Relaxed structures: MgZnGe3O8

One point defect at a time was put into MgZnGe3O8: Ge vacancy (site 1 of 2); Mg interstitial; H interstitial. The perfect cell has 26 atoms. Its lattice was held, and the atoms relaxed.

MgZnGe3O8 (Cm), relaxed in r2SCAN+rVV10:
{"group": "Cm", "cell": {"a": 9.804, "b": 5.679, "c": 4.896, "beta": 101.81}, "sites": [["Ge", "2a", 0.001, 0, 0.9996], ["Ge", "4b", 0.0001, 0.2589, 0.5001], ["Mg", "2a", 0.2118, 0.5, 0.0995], ["O", "2a", 0.0999, 0, 0.3687], ["O", "2a", 0.105, 0.5, 0.3979], ["O", "2a", 0.3929, 0, 0.5986], ["O", "2a", 0.3993, 0.5, 0.6313], ["O", "4b", 0.113, 0.2279, 0.8669], ["O", "4b", 0.3856, 0.2748, 0.1345], ["Zn", "2a", 0.2925, 0, 0.9013]]}

A neutral Ge vacancy (site 1 of 2) in MgZnGe3O8 (Cm), 26-atom cell, spin-polarized, relaxed in r2SCAN:
25
Lattice="0 -5.691 0 -3.5393 2.8455 -5.0909 6.2766 2.8455 -4.3311" pbc="T T T"
O 3.121 0 -7.693
O 3.219 2.845 -7.499
Ge 2.094 1.44 -7.081
Ge 2.094 4.251 -7.081
O 0.911 2.845 -6.631
O 0.888 0 -6.476
O -2.008 -1.423 -5.798
O -2.008 1.423 -5.798
Zn -0.584 2.845 -5.369
O 2.684 -1.299 -5.267
O 2.684 1.299 -5.267
Zn 4.363 0 -4.949
Ge 1.386 0 -4.708
Mg -1.552 0 -4.381
O 0.064 -1.303 -4.156
O 0.064 1.303 -4.156
Mg 3.325 -2.845 -4.094
O 4.763 -1.463 -3.633
O 4.763 1.463 -3.633
O 1.85 0 -2.938
O 1.807 -2.845 -2.76
Ge 0.615 -4.263 -2.336
Ge 0.615 -1.428 -2.336
O -0.523 -2.845 -1.935
O -0.429 0 -1.798

A neutral Ge vacancy (site 1 of 2) in MgZnGe3O8 (Cm), 26-atom cell, spin-polarized, relaxed in PBEsol:
25
Lattice="0 -5.7067 0 -3.5382 2.8533 -5.1027 6.2935 2.8533 -4.3543" pbc="T T T"
O 3.163 0 -7.693
O 3.238 2.853 -7.525
Ge 2.098 1.442 -7.127
Ge 2.098 4.265 -7.127
O 0.923 2.853 -6.59
O 0.885 0 -6.512
O -1.97 -1.443 -5.826
O -1.97 1.443 -5.826
Zn -0.656 2.853 -5.361
O 2.702 -1.298 -5.291
O 2.702 1.298 -5.291
Zn 4.388 0 -4.906
Ge 1.389 0 -4.737
Mg -1.582 0 -4.456
O 0.052 -1.313 -4.165
O 0.052 1.313 -4.165
Mg 3.375 -2.853 -4.125
O 4.773 -1.46 -3.655
O 4.773 1.46 -3.655
O 1.859 0 -2.961
O 1.801 -2.853 -2.841
Ge 0.647 -4.277 -2.319
Ge 0.647 -1.43 -2.319
O -0.503 -2.853 -1.895
O -0.456 0 -1.842

A neutral Ge vacancy (site 1 of 2) in MgZnGe3O8 (Cm), 26-atom cell, spin-polarized, relaxed in r2SCAN+rVV10:
25
Lattice="0 -5.679 0 -3.5215 2.8395 -5.077 6.2536 2.8395 -4.3253" pbc="T T T"
O 3.13 0 -7.675
O 3.22 2.839 -7.473
Ge 2.093 1.437 -7.067
Ge 2.093 4.242 -7.067
O 0.907 2.839 -6.62
O 0.886 0 -6.468
O -2.01 -1.419 -5.778
O -2.01 1.419 -5.778
Zn -0.586 2.839 -5.363
O 2.678 -1.297 -5.253
O 2.678 1.297 -5.253
Zn 4.35 0 -4.935
Ge 1.383 0 -4.697
Mg -1.545 0 -4.37
O 0.066 -1.302 -4.151
O 0.066 1.302 -4.151
Mg 3.323 -2.839 -4.085
O 4.761 -1.462 -3.635
O 4.761 1.462 -3.635
O 1.846 0 -2.926
O 1.806 -2.839 -2.749
Ge 0.608 -4.255 -2.33
Ge 0.608 -1.424 -2.33
O -0.532 -2.839 -1.942
O -0.441 0 -1.796

A neutral H interstitial in MgZnGe3O8 (Cm), 26-atom cell, relaxed in r2SCAN:
27
Lattice="0 -5.691 0 -3.5393 2.8455 -5.0909 6.2766 2.8455 -4.3311" pbc="T T T"
O 3.269 0 -7.609
H -0.015 2.845 -7.378
O 3.211 2.845 -7.439
Ge 2.107 1.433 -7.068
Ge 2.107 4.258 -7.068
O 0.722 2.845 -6.693
O 0.914 0 -6.508
O -2.21 -1.544 -5.579
O -2.21 1.544 -5.579
O 2.663 -1.316 -5.25
O 2.663 1.316 -5.25
Ge -3.506 2.845 -5.093
Zn -0.557 2.845 -5.088
Zn 4.424 0 -4.982
Ge 1.419 0 -4.698
Mg -1.558 0 -4.399
Mg 3.347 -2.845 -4.089
O 0.118 -1.264 -4.111
O 0.118 1.264 -4.111
O 4.983 -1.561 -3.777
O 4.983 1.561 -3.777
O 1.962 0 -2.88
O 1.925 -2.845 -2.732
Ge 0.758 -4.209 -2.31
Ge 0.758 -1.482 -2.31
O -0.442 -2.845 -1.963
O -0.413 0 -1.806

A neutral H interstitial in MgZnGe3O8 (Cm), 26-atom cell, relaxed in PBEsol:
27
Lattice="0 -5.7067 0 -3.5382 2.8533 -5.1027 6.2935 2.8533 -4.3543" pbc="T T T"
O 3.287 0 -7.634
O 3.225 2.853 -7.461
H -0.059 2.853 -7.412
Ge 2.108 1.437 -7.098
Ge 2.108 4.269 -7.098
O 0.716 2.853 -6.726
O 0.911 0 -6.536
O -2.192 -1.55 -5.585
O -2.192 1.55 -5.585
O 2.683 -1.318 -5.273
O 2.683 1.318 -5.273
Ge -3.498 2.853 -5.103
Zn -0.534 2.853 -5.105
Zn 4.442 0 -5.008
Ge 1.435 0 -4.717
Mg -1.553 0 -4.398
Mg 3.357 -2.853 -4.11
O 0.126 -1.267 -4.124
O 0.126 1.267 -4.124
O 4.99 -1.564 -3.807
O 4.99 1.564 -3.807
O 1.996 0 -2.887
O 1.942 -2.853 -2.736
Ge 0.769 -4.221 -2.314
Ge 0.769 -1.486 -2.314
O -0.444 -2.853 -1.969
O -0.412 0 -1.817

A neutral H interstitial in MgZnGe3O8 (Cm), 26-atom cell, relaxed in r2SCAN+rVV10:
27
Lattice="0 -5.679 0 -3.5215 2.8395 -5.077 6.2536 2.8395 -4.3253" pbc="T T T"
O 3.267 0 -7.59
H -0.021 2.839 -7.364
O 3.208 2.839 -7.421
Ge 2.102 1.431 -7.053
Ge 2.102 4.248 -7.053
O 0.722 2.839 -6.68
O 0.907 0 -6.496
O -2.195 -1.539 -5.564
O -2.195 1.539 -5.564
O 2.657 -1.316 -5.239
O 2.657 1.316 -5.239
Ge -3.488 2.839 -5.079
Zn -0.55 2.839 -5.078
Zn 4.405 0 -4.977
Ge 1.416 0 -4.688
Mg -1.547 0 -4.386
Mg 3.338 -2.839 -4.081
O 0.121 -1.262 -4.102
O 0.121 1.262 -4.102
O 4.964 -1.555 -3.772
O 4.964 1.555 -3.772
O 1.963 0 -2.871
O 1.924 -2.839 -2.725
Ge 0.757 -4.2 -2.305
Ge 0.757 -1.479 -2.305
O -0.444 -2.839 -1.963
O -0.418 0 -1.804
